SrMgTi2O6 (I4mm)

This crystal was modelled from BaTiO3 (P4mm) by replacing 50% of the Ba by Sr in an ordered pattern, then replacing Ba by Mg.

Method
We optimised the atoms and lattice with plane-wave PBE in VASP, keeping the symmetry. We then ran the hybrid PBEsol0 (VASP) and local-orbital PBEsol+U (SIESTA; U = 2.5 eV on Ti 3d) on the result. For comparison we relaxed it with the machine-learned potential MACE-MPA-0.

Computing times, on virtual CPUs of a shared server
Method | k-points | One run
PBE (VASP) | 6×6×6 | not given
PBEsol+U (SIESTA) | 6×6×6 | 1.8 min on 4 CPUs
rSCAN (VASP) | 6×6×6 | not given
PBEsol0 (VASP) | 3×3×3 | not given
MACE-MPA-0 | n/a | under 1 s on 1 CPU
One run is the wall time to compute the 10-atom cell from scratch, at fixed geometry with those k-points, plus any analysis of its bands, orbitals and charges, which differs between methods.

An atom moved by 1.2 Å as the cell relaxed, so its bonds may not be those that it was built with. A machine-learned potential finds that this structure, once disturbed, distorts and gains at least 46 meV per atom.

Properties
Property | Method and value
Band gap (eV) | PBE gives 2.53, PBEsol0 gives 4.96, PBEsol+U gives 2.93
Formation energy (eV/atom) | PBE gives −2.965, MACE-MPA-0 gives −3.091
Volume per atom (Å³) | PBE gives 13.47, MACE-MPA-0 gives 13.80
Mean electronic permittivity | PBE gives 4.30
Highest TO phonon at Γ (cm⁻¹) | PBE gives 820, MACE-MPA-0 gives 799

In PBE the gap is direct; the valence edge is mainly O p; the conduction edge is mainly Ti d. The force field rigid-ion Morse has no result, as it relaxes the crystal to another structure.

Stability
At 0 K, PBE finds it unstable, with imaginary vibration at the zone centre (down to 68i cm⁻¹).

Structure
The crystal is tetragonal, I4mm (No. 107), with a = 5.342 Å, c = 9.440 Å. Its sites are O 8c (0.244, 0.244, 0.002), 4b (0, 1/2, 0.245); Ti 4b (0, 1/2, 0.061); Sr 2a (0, 0, 0.324); Mg 2a (0, 0, 0.916). Sr has 8 O at 2.56 to 2.77 Å; Mg has 4 O at 2.02 Å; Ti has 5 O at 1.75 to 1.97 Å.